Monoclinic YPb2NbO6 from first principles

This crystal was modelled from YPb2SbO6 (C2/m) by replacing Sb by Nb.

Structure relaxed by r2SCAN in our DFT code. Also run on that structure: the hybrid HSE06 (our DFT code). Relaxed separately: PBEsol (our DFT code) and the machine-learned potential SevenNet-0.

Computing times, on virtual CPUs of a shared AMD EPYC server
Method | k-points | One run
r2SCAN (our DFT code) | 5×5×5 | 52 s on 1 CPU
PBEsol (our DFT code) | 5×5×5 | 30 s on 1 CPU
r2SCAN+rVV10 (our DFT code) | 5×5×5 | 33 s on 1 CPU
MGGAC (VASP) | 5×5×5 | not given
HSE06 (our DFT code) | 3×3×3 | 48 s on 1 CPU
M06-SX (VASP) | 3×3×3 | not given
SevenNet-0 | n/a | under 1 s on 1 CPU
One run is the wall time to compute the 10-atom cell from scratch, at fixed geometry with those k-points, plus any analysis of its bands, orbitals and charges, which differs between methods.

A machine-learned potential finds that this structure, once disturbed, distorts and gains at least 7 meV per atom. Spin-orbit coupling is left out of the properties listed below, though the crystal holds Pb.

The crystal is monoclinic (C2/m). Its primitive cell in extended XYZ format, in Å:
10
Lattice="-2.8784 -2.9295 -4.1029 -2.8784 2.9295 -4.1029 5.9766 0 -0.0135" pbc="T T T"
O -0.427 0 -2.21
O 0.647 0 -6.01
O -1.264 -1.41 -4.543
O 1.483 1.41 -3.676
O 1.483 -1.41 -3.676
O -1.264 1.41 -4.543
Y 0 0 0
Nb 0.11 0 -4.11
Pb 2.88 0 -2.025
Pb -2.661 0 -6.194

Y has 6 O at 2.25 to 2.26 Å; Nb has 6 O at 1.97 to 2.02 Å; Pb has 5 O at 2.53 to 2.68 Å.

Band gap (eV): r2SCAN gives 2.49, HSE06 gives 3.06, PBEsol gives 1.97
Formation energy (eV/atom): r2SCAN gives −2.512, PBEsol gives −2.348, SevenNet-0 gives −2.281
Volume per atom (Å³): r2SCAN gives 14.39, PBEsol gives 14.17, SevenNet-0 gives 14.91
Bulk modulus (GPa): PBEsol gives 142, SevenNet-0 gives 128
Harmonic-mean electron mass (m_e): r2SCAN gives 0.345, PBEsol gives 0.325
Harmonic-mean hole mass (m_e): r2SCAN gives 0.80, PBEsol gives 0.76

In r2SCAN the gap is indirect; the valence edge is mainly O p and Pb s; the conduction edge is mainly Pb p.

At 0 K, r2SCAN finds it unstable, with imaginary vibration at the zone centre (down to 60i cm⁻¹).